Relaxed structures: Si3GeO8

In Si3GeO8, one Si atom in 6 (site 2 of 2) was replaced by Al, Ga or Bi. All runs used one cell of 24 atoms, in which the atoms and the lattice relaxed.

Al substituting for Si (site 2 of 2) in Si3GeO8 (Cmmm), 1 in 6, relaxed in r2SCAN (VASP):
{"group": "Immm", "cell": {"a": 5.993, "b": 6.079, "c": 10.962}, "sites": [["Al", "2c", 0, 0, 0.5], ["Ge", "4i", 0, 0, 0.2511], ["O", "4g", 0, 0.3067, 0], ["O", "4h", 0, 0.311, 0.5], ["O", "8l", 0, 0.3136, 0.2528], ["O", "8m", 0.1969, 0, 0.1186], ["O", "8m", 0.2071, 0, 0.375], ["Si", "2a", 0, 0, 0], ["Si", "4j", 0, 0.5, 0.1258], ["Si", "4j", 0, 0.5, 0.379]]}

Al substituting for Si (site 2 of 2) in Si3GeO8 (Cmmm), 1 in 6, relaxed in PBE (VASP):
{"group": "Immm", "cell": {"a": 6.062, "b": 6.161, "c": 11.063}, "sites": [["Al", "2c", 0, 0, 0.5], ["Ge", "4i", 0, 0, 0.2511], ["O", "4g", 0, 0.3078, 0], ["O", "4h", 0, 0.3118, 0.5], ["O", "8l", 0, 0.3148, 0.253], ["O", "8m", 0.1962, 0, 0.1183], ["O", "8m", 0.2066, 0, 0.3753], ["Si", "2a", 0, 0, 0], ["Si", "4j", 0, 0.5, 0.126], ["Si", "4j", 0, 0.5, 0.3791]]}

Ga substituting for Si (site 2 of 2) in Si3GeO8 (Cmmm), 1 in 6, relaxed in r2SCAN (VASP):
{"group": "Immm", "cell": {"a": 6.028, "b": 6.12, "c": 11.024}, "sites": [["Ga", "2c", 0, 0, 0.5], ["Ge", "4i", 0, 0, 0.2494], ["O", "4g", 0, 0.3082, 0], ["O", "4h", 0, 0.3158, 0.5], ["O", "8l", 0, 0.3136, 0.2539], ["O", "8m", 0.1959, 0, 0.1181], ["O", "8m", 0.2109, 0, 0.3701], ["Si", "2a", 0, 0, 0], ["Si", "4j", 0, 0.5, 0.1268], ["Si", "4j", 0, 0.5, 0.3788]]}

Bi substituting for Si (site 2 of 2) in Si3GeO8 (Cmmm), 1 in 6, spin-polarized, relaxed in r2SCAN (VASP):
{"group": "Imm2", "cell": {"a": 6.046, "b": 10.759, "c": 7.382}, "sites": [["Bi", "2a", 0, 0, 0.0877], ["Ge", "4d", 0, 0.2622, 0.9184], ["O", "2a", 0, 0, 0.3714], ["O", "2a", 0, 0, 0.6737], ["O", "2b", 0, 0.5, 0.3018], ["O", "2b", 0, 0.5, 0.6136], ["O", "4d", 0, 0.2335, 0.3575], ["O", "4d", 0, 0.2552, 0.6751], ["O", "8e", 0.1876, 0.3832, 0.0138], ["O", "8e", 0.2065, 0.1408, 0.9709], ["Si", "2b", 0, 0.5, 0.0768], ["Si", "4d", 0, 0.1226, 0.5239], ["Si", "4d", 0, 0.3696, 0.4765]]}

Bi substituting for Si (site 2 of 2) in Si3GeO8 (Cmmm), 1 in 6, spin-polarized, relaxed in PBE (VASP):
{"group": "Imm2", "cell": {"a": 6.116, "b": 10.859, "c": 7.53}, "sites": [["Bi", "2a", 0, 0, 0.0889], ["Ge", "4d", 0, 0.2623, 0.9168], ["O", "2a", 0, 0, 0.3716], ["O", "2a", 0, 0, 0.6714], ["O", "2b", 0, 0.5, 0.3008], ["O", "2b", 0, 0.5, 0.6106], ["O", "4d", 0, 0.2338, 0.3608], ["O", "4d", 0, 0.255, 0.6751], ["O", "8e", 0.1871, 0.3834, 0.0139], ["O", "8e", 0.2065, 0.1404, 0.9707], ["Si", "2b", 0, 0.5, 0.0779], ["Si", "4d", 0, 0.1222, 0.5241], ["Si", "4d", 0, 0.3698, 0.4764]]}
